Crystal record: Ni3Cu3Sn2 (Amm2)

The starting structure is that of Cu3Sn (P6_3/mmc), with 1/2 of the Cu replaced by Ni in one ordered arrangement.

Structure relaxed by PBEsol in the program VASP. Relaxed separately: the machine-learned potential MACE-MPA-0.

Computing times, on virtual CPUs of a shared server
Method | k-points | One run
PBEsol (VASP) | 9×9×9 | 3.1 min on 4 CPUs
MACE-MPA-0 | n/a | under 1 s on 1 CPU
One run is the wall time to compute the 8-atom cell from scratch, at fixed geometry with those k-points, plus any analysis of its bands, orbitals and charges, which differs between methods.

The density of states is a broadened average over interpolated bands, and can be 20% or more from the value at the Fermi level itself. The properties listed below are for a state with no moment on Ni.

Property | PBEsol | MACE-MPA-0
Formation energy (eV/atom) | −0.125 | −0.091
Volume per atom (Å³) | 13.06 | 13.63
Bulk modulus (GPa) | n/a | 131
Density of states at E_F (states/eV per atom) | 0.53 | n/a

It has no band gap in PBEsol.

At 0 K, MACE-MPA-0 finds no imaginary vibration in a supercell of 64 atoms.

data_Ni3Cu3Sn2
_symmetry_space_group_name_H-M 'Amm2'
_symmetry_Int_Tables_number 38
_cell_length_a 4.246
_cell_length_b 5.354
_cell_length_c 9.192
_cell_angle_alpha 90
_cell_angle_beta 90
_cell_angle_gamma 90
loop_
_atom_site_label
_atom_site_fract_x
_atom_site_fract_y
_atom_site_fract_z
Ni1 0 0 0.8359
Ni2 0.5 0.255 0.4202
Cu1 0 0.2308 0.0789
Cu2 0.5 0 0.1561
Sn1 0.5 0 0.6709
Sn2 0 0 0.339